Computed properties of Co6PdRu (Pmm2)

Co6PdRu was built from Co6PtNi (Pmm2; itself made from Co3Ni by substitution) by replacing Pt by Pd, then replacing Ni by Ru.

The geometry is from PBEsol (VASP, 500 eV cutoff) under symmetry constraints. Values from the machine-learned potential PET-OMat-S, r2SCAN (VASP) and r2SCAN-L (VASP) follow a separate relaxation.

Computing times, on virtual CPUs of a shared AMD EPYC server
Method | k-points | One run
PBEsol (VASP) | 15×5×9 | 3.6 min on 8 CPUs
r2SCAN (VASP) | 15×5×9 | 5.9 min on 16 CPUs
r2SCAN-L (VASP) | 15×5×9 | 3.5 min on 16 CPUs
PET-OMat-S | n/a | under 1 s on 1 CPU
One run is the wall time to compute the 8-atom cell from scratch, at fixed geometry with those k-points, plus any analysis of its bands, orbitals and charges, which differs between methods.

r2SCAN-L is an orbital-free form of r2SCAN, which takes the density's Laplacian in place of the kinetic energy density. The density of states is a broadened average over interpolated bands, and can be 20% or more from the value at the Fermi level itself. The spins were started parallel, and another order may lie lower.

Orthorhombic, Pmm2 (No. 25), with a = 2.539 Å, b = 8.057 Å, c = 4.468 Å
Co 1b (0, 1/2, 0.002), 2g (0, 0.260, 0.335), 1d (1/2, 1/2, 0.501), 2h (1/2, 0.265, 0.830)
Ru 1c (1/2, 0, 0.501)
Pd 1a (0, 0, 0.000)

At 0 K, PET-OMat-S finds no imaginary vibration in a supercell of 64 atoms. In PBEsol it is unstable against its elements.

Property | Method and value
Formation energy (eV/atom) | PBEsol gives 0.137, PET-OMat-S gives 0.117, r2SCAN-L gives 0.139
Spin moment per atom (μB) | PBEsol gives 1.24, r2SCAN gives 1.48, r2SCAN-L gives 1.36
Volume per atom (Å³) | PBEsol gives 11.42, PET-OMat-S gives 11.95, r2SCAN gives 11.81, r2SCAN-L gives 11.85
Bulk modulus (GPa) | PET-OMat-S gives 185
Density of states at E_F (states/eV per atom) | PBEsol gives 1.12, r2SCAN gives 0.86, r2SCAN-L gives 1.00

It has no band gap in PBEsol, and the states at the Fermi level are mainly Co d.